Relaxed structures: Co2ZrSi2

In Co2ZrSi2, one Zr atom in 5 was replaced by W or Bi. All runs used one cell of 25 atoms, in which the atoms and the lattice relaxed.

Co2ZrSi2 (I4/mmm), relaxed in TM (VASP):
{"group": "I4/mmm", "cell": {"a": 3.706, "c": 9.592}, "sites": [["Co", "4d", 0, 0.5, 0.25], ["Si", "4e", 0, 0, 0.3783], ["Zr", "2a", 0, 0, 0]]}

W substituting for Zr in Co2ZrSi2 (I4/mmm), 1 in 5, relaxed in r2SCAN (our DFT code):
{"group": "I4/m", "cell": {"a": 8.223, "c": 9.628}, "sites": [["Co", "4d", 0, 0.5, 0.25], ["Co", "16i", 0.0995, 0.1988, 0.2505], ["Si", "4e", 0, 0, 0.3795], ["Si", "16i", 0.0993, 0.7034, 0.1217], ["W", "2a", 0, 0, 0], ["Zr", "8h", 0.0975, 0.6978, 0.5]]}

W substituting for Zr in Co2ZrSi2 (I4/mmm), 1 in 5, relaxed in PBEsol (our DFT code):
{"group": "I4/m", "cell": {"a": 8.197, "c": 9.604}, "sites": [["Co", "4d", 0, 0.5, 0.25], ["Co", "16i", 0.0995, 0.1988, 0.2503], ["Si", "4e", 0, 0, 0.3797], ["Si", "16i", 0.0994, 0.7031, 0.1213], ["W", "2a", 0, 0, 0], ["Zr", "8h", 0.0976, 0.698, 0.5]]}

W substituting for Zr in Co2ZrSi2 (I4/mmm), 1 in 5, relaxed in TM (VASP):
{"group": "I4/m", "cell": {"a": 8.2, "c": 9.616}, "sites": [["Co", "4d", 0, 0.5, 0.25], ["Co", "16i", 0.0995, 0.1988, 0.2503], ["Si", "4e", 0, 0, 0.3803], ["Si", "16i", 0.0994, 0.7032, 0.1206], ["W", "2a", 0, 0, 0], ["Zr", "8h", 0.0977, 0.6981, 0.5]]}

W substituting for Zr in Co2ZrSi2 (I4/mmm), 1 in 5, relaxed in r2SCAN+rVV10 (our DFT code):
{"group": "I4/m", "cell": {"a": 8.206, "c": 9.609}, "sites": [["Co", "4d", 0, 0.5, 0.25], ["Co", "16i", 0.0994, 0.1988, 0.2505], ["Si", "4e", 0, 0, 0.3795], ["Si", "16i", 0.0993, 0.7034, 0.1216], ["W", "2a", 0, 0, 0], ["Zr", "8h", 0.0975, 0.6978, 0.5]]}

W substituting for Zr in Co2ZrSi2 (I4/mmm), 1 in 5, relaxed in HSE06 (our DFT code):
{"group": "I4/m", "cell": {"a": 8.2, "c": 9.558}, "sites": [["Co", "4d", 0, 0.5, 0.25], ["Co", "16i", 0.0993, 0.1987, 0.2509], ["Si", "4e", 0, 0, 0.3781], ["Si", "16i", 0.0995, 0.7036, 0.1231], ["W", "2a", 0, 0, 0], ["Zr", "8h", 0.0969, 0.6976, 0.5]]}

W substituting for Zr in Co2ZrSi2 (I4/mmm), 1 in 5, relaxed in rev-vdW-DF2 (CP2K):
{"group": "I4/m", "cell": {"a": 8.258, "c": 9.627}, "sites": [["Co", "4d", 0, 0.5, 0.25], ["Co", "16i", 0.0995, 0.1988, 0.2501], ["Si", "4e", 0, 0, 0.3799], ["Si", "16i", 0.0996, 0.7028, 0.121], ["W", "2a", 0, 0, 0], ["Zr", "8h", 0.0977, 0.6981, 0.5]]}

Bi substituting for Zr in Co2ZrSi2 (I4/mmm), 1 in 5, relaxed in r2SCAN (our DFT code):
{"group": "I4/m", "cell": {"a": 8.424, "c": 9.605}, "sites": [["Bi", "2a", 0, 0, 0], ["Co", "4d", 0, 0.5, 0.25], ["Co", "16i", 0.0993, 0.2005, 0.2457], ["Si", "4e", 0, 0, 0.3761], ["Si", "16i", 0.1041, 0.6924, 0.1247], ["Zr", "8h", 0.103, 0.7024, 0.5]]}

Bi substituting for Zr in Co2ZrSi2 (I4/mmm), 1 in 5, relaxed in PBEsol (our DFT code):
{"group": "I4/m", "cell": {"a": 8.399, "c": 9.562}, "sites": [["Bi", "2a", 0, 0, 0], ["Co", "4d", 0, 0.5, 0.25], ["Co", "16i", 0.0991, 0.2003, 0.2451], ["Si", "4e", 0, 0, 0.3763], ["Si", "16i", 0.1046, 0.692, 0.1245], ["Zr", "8h", 0.1026, 0.702, 0.5]]}

Bi substituting for Zr in Co2ZrSi2 (I4/mmm), 1 in 5, relaxed in TM (VASP):
{"group": "I4/m", "cell": {"a": 8.392, "c": 9.584}, "sites": [["Bi", "2a", 0, 0, 0], ["Co", "4d", 0, 0.5, 0.25], ["Co", "16i", 0.0993, 0.2003, 0.2456], ["Si", "4e", 0, 0, 0.3771], ["Si", "16i", 0.1039, 0.6925, 0.1234], ["Zr", "8h", 0.1026, 0.7021, 0.5]]}

Bi substituting for Zr in Co2ZrSi2 (I4/mmm), 1 in 5, relaxed in r2SCAN+rVV10 (our DFT code):
{"group": "I4/m", "cell": {"a": 8.407, "c": 9.578}, "sites": [["Bi", "2a", 0, 0, 0], ["Co", "4d", 0, 0.5, 0.25], ["Co", "16i", 0.0993, 0.2004, 0.2455], ["Si", "4e", 0, 0, 0.3762], ["Si", "16i", 0.1042, 0.6923, 0.1246], ["Zr", "8h", 0.103, 0.7025, 0.5]]}

Bi substituting for Zr in Co2ZrSi2 (I4/mmm), 1 in 5, relaxed in HSE06 (our DFT code):
{"group": "I4/m", "cell": {"a": 8.391, "c": 9.543}, "sites": [["Bi", "2a", 0, 0, 0], ["Co", "4d", 0, 0.5, 0.25], ["Co", "16i", 0.0995, 0.2005, 0.2454], ["Si", "4e", 0, 0, 0.375], ["Si", "16i", 0.1041, 0.6923, 0.1259], ["Zr", "8h", 0.1035, 0.7034, 0.5]]}

Bi substituting for Zr in Co2ZrSi2 (I4/mmm), 1 in 5, relaxed in rev-vdW-DF2 (CP2K):
{"group": "I4/m", "cell": {"a": 8.471, "c": 9.602}, "sites": [["Bi", "2a", 0, 0, 0], ["Co", "4d", 0, 0.5, 0.25], ["Co", "16i", 0.0992, 0.2004, 0.2456], ["Si", "4e", 0, 0, 0.3767], ["Si", "16i", 0.1046, 0.6915, 0.1243], ["Zr", "8h", 0.1031, 0.7024, 0.5]]}
